Relaxed structures: Ga3YN4

In Ga3YN4, one Y atom in 4 was replaced by Co, Zn or Cd. All runs used one cell of 32 atoms, in which the atoms and the lattice relaxed.

Co substituting for Y in Ga3YN4 (P-43m), 1 in 4, spin-polarized, relaxed in PBEsol (Quantum ESPRESSO):
{"group": "I-43m", "cell": {"a": 9.271}, "sites": [["Co", "2a", 0, 0, 0], ["Ga", "24g", 0.0027, 0.2461, 0.2461], ["N", "8c", 0.1208, 0.1208, 0.8792], ["N", "24g", 0.1325, 0.3628, 0.6372], ["Y", "6b", 0, 0, 0.5]]}

Zn substituting for Y in Ga3YN4 (P-43m), 1 in 4, spin-polarized, relaxed in PBEsol (Quantum ESPRESSO):
{"group": "I-43m", "cell": {"a": 9.286}, "sites": [["Ga", "24g", 0.0022, 0.2463, 0.2463], ["N", "8c", 0.1246, 0.1246, 0.8754], ["N", "24g", 0.1329, 0.3634, 0.6366], ["Y", "6b", 0, 0, 0.5], ["Zn", "2a", 0, 0, 0]]}

Cd substituting for Y in Ga3YN4 (P-43m), 1 in 4, spin-polarized, relaxed in PBEsol (Quantum ESPRESSO):
{"group": "I-43m", "cell": {"a": 9.345}, "sites": [["Cd", "2a", 0, 0, 0], ["Ga", "24g", 0.0018, 0.2484, 0.2484], ["N", "8c", 0.134, 0.134, 0.866], ["N", "24g", 0.1336, 0.3649, 0.6351], ["Y", "6b", 0, 0, 0.5]]}
